Crystal record: Ta2SC (P63/mmc)

This crystal was built from Nb2SC (P63/mmc) by replacing Nb by Ta.

How was it computed?
We optimised the atoms and lattice with plane-wave r2SCAN in VASP, keeping the symmetry. For comparison we relaxed it with PBEsol (VASP) and the machine-learned potential PET-MAD-S 1.6.

Computing times, on virtual CPUs of a shared Intel Xeon server
Method | k-points | One run
r2SCAN (VASP) | 14×14×4 | not given
r2SCAN (GPAW) | 14×14×4 | 2.1 min on 8 CPUs
PBEsol (VASP) | 14×14×4 | not given
PET-MAD-S 1.6 | n/a | under 1 s on 1 CPU
One run is the wall time to compute the 8-atom cell from scratch, at fixed geometry with those k-points, plus any analysis of its bands, orbitals and charges, which differs between methods.

The formation energy's elemental references include diamond-cubic C and the S8 molecule. The density of states is a broadened average over interpolated bands, and can be 20% or more from the value at the Fermi level itself.

What does the calculation predict?
Property | Method and value
Formation energy (eV/atom) | r2SCAN gives −0.822, PBEsol gives −0.810, PET-MAD-S 1.6 gives −0.889
Volume per atom (Å³) | r2SCAN gives 13.71, PBEsol gives 13.33, PET-MAD-S 1.6 gives 13.66
Bulk modulus (GPa) | PET-MAD-S 1.6 gives 192
Density of states at E_F (states/eV per atom) | r2SCAN gives 0.39, PBEsol gives 0.36

It has no band gap in r2SCAN, and the states at the Fermi level are mainly Ta d.

What is known of its stability?
At 0 K, PET-MAD-S 1.6 finds no imaginary vibration in a supercell of 32 atoms.

Where are the atoms?
Hexagonal, P63/mmc (No. 194), with a = 3.320 Å, c = 11.495 Å
C 2a (0, 0, 0)
S 2d (2/3, 1/3, 1/4)
Ta 4f (1/3, 2/3, 0.0929)